Relaxed structures: CdGeAs2

In CdGeAs2, one Ge atom in 8 was replaced by B, Ga or Sn. All runs used one cell of 32 atoms, in which the atoms and the lattice relaxed.

B substituting for Ge in CdGeAs2 (I-42d), 1 in 8, relaxed in r2SCAN:
{"group": "I-4", "cell": {"a": 8.409, "c": 22.131}, "sites": [["As", "8g", 0.0113, 0.2905, 0.6967], ["As", "8g", 0.0125, 0.2626, 0.1875], ["As", "8g", 0.0129, 0.7603, 0.9381], ["As", "8g", 0.0185, 0.7691, 0.4334], ["B", "2d", 0, 0.5, 0.75], ["Cd", "4e", 0, 0, 0.2534], ["Cd", "4f", 0, 0.5, 0.0053], ["Cd", "8g", 0.2401, 0.7482, 0.6276], ["Ge", "2a", 0, 0, 0], ["Ge", "2b", 0, 0, 0.5], ["Ge", "2c", 0, 0.5, 0.25], ["Ge", "8g", 0.2412, 0.2582, 0.6295]]}

B substituting for Ge in CdGeAs2 (I-42d), 1 in 8, relaxed in PBEsol:
{"group": "I-4", "cell": {"a": 8.353, "c": 22.124}, "sites": [["As", "8g", 0.0096, 0.2901, 0.6972], ["As", "8g", 0.0105, 0.2607, 0.1875], ["As", "8g", 0.0112, 0.7583, 0.9382], ["As", "8g", 0.0173, 0.7679, 0.4331], ["B", "2d", 0, 0.5, 0.75], ["Cd", "4e", 0, 0, 0.2536], ["Cd", "4f", 0, 0.5, 0.0056], ["Cd", "8g", 0.2397, 0.7483, 0.6276], ["Ge", "2a", 0, 0, 0], ["Ge", "2b", 0, 0, 0.5], ["Ge", "2c", 0, 0.5, 0.25], ["Ge", "8g", 0.2409, 0.2587, 0.6297]]}

Ga substituting for Ge in CdGeAs2 (I-42d), 1 in 8, relaxed in r2SCAN:
{"group": "I-4", "cell": {"a": 8.427, "c": 22.748}, "sites": [["As", "8g", 0.0135, 0.7659, 0.9363], ["As", "8g", 0.0135, 0.7612, 0.4389], ["As", "8g", 0.0136, 0.2632, 0.1878], ["As", "8g", 0.0166, 0.2647, 0.6871], ["Cd", "4e", 0, 0, 0.2521], ["Cd", "4f", 0, 0.5, 0.5027], ["Cd", "8g", 0.247, 0.753, 0.6258], ["Ga", "2d", 0, 0.5, 0.75], ["Ge", "2a", 0, 0, 0], ["Ge", "2b", 0, 0, 0.5], ["Ge", "2c", 0, 0.5, 0.25], ["Ge", "8g", 0.2475, 0.7504, 0.3751]]}

Ga substituting for Ge in CdGeAs2 (I-42d), 1 in 8, relaxed in PBEsol:
{"group": "I-4", "cell": {"a": 8.373, "c": 22.745}, "sites": [["As", "8g", 0.0116, 0.7645, 0.9361], ["As", "8g", 0.0117, 0.2614, 0.1878], ["As", "8g", 0.0123, 0.7594, 0.4389], ["As", "8g", 0.0148, 0.2635, 0.6873], ["Cd", "4e", 0, 0, 0.2521], ["Cd", "4f", 0, 0.5, 0.5029], ["Cd", "8g", 0.2464, 0.247, 0.3743], ["Ga", "2d", 0, 0.5, 0.75], ["Ge", "2a", 0, 0, 0], ["Ge", "2b", 0, 0, 0.5], ["Ge", "2c", 0, 0.5, 0.25], ["Ge", "8g", 0.2475, 0.7503, 0.3749]]}

Sn substituting for Ge in CdGeAs2 (I-42d), 1 in 8, relaxed in r2SCAN:
{"group": "I-4", "cell": {"a": 8.495, "c": 22.735}, "sites": [["As", "8g", 0.0137, 0.7606, 0.4401], ["As", "8g", 0.0143, 0.2649, 0.1875], ["As", "8g", 0.0152, 0.7671, 0.9366], ["As", "8g", 0.0155, 0.2521, 0.683], ["Cd", "4e", 0, 0, 0.2496], ["Cd", "4f", 0, 0.5, 0.5039], ["Cd", "8g", 0.2468, 0.7471, 0.1235], ["Ge", "2a", 0, 0, 0], ["Ge", "2b", 0, 0, 0.5], ["Ge", "2c", 0, 0.5, 0.25], ["Ge", "8g", 0.2456, 0.7465, 0.3766], ["Sn", "2d", 0, 0.5, 0.75]]}

Sn substituting for Ge in CdGeAs2 (I-42d), 1 in 8, relaxed in PBEsol:
{"group": "I-4", "cell": {"a": 8.449, "c": 22.717}, "sites": [["As", "8g", 0.0122, 0.759, 0.44], ["As", "8g", 0.0126, 0.2633, 0.1875], ["As", "8g", 0.0134, 0.7654, 0.9366], ["As", "8g", 0.0136, 0.2504, 0.6831], ["Cd", "4e", 0, 0, 0.2494], ["Cd", "4f", 0, 0.5, 0.5038], ["Cd", "8g", 0.2468, 0.747, 0.1236], ["Ge", "2a", 0, 0, 0], ["Ge", "2b", 0, 0, 0.5], ["Ge", "2c", 0, 0.5, 0.25], ["Ge", "8g", 0.2458, 0.7465, 0.3765], ["Sn", "2d", 0, 0.5, 0.75]]}
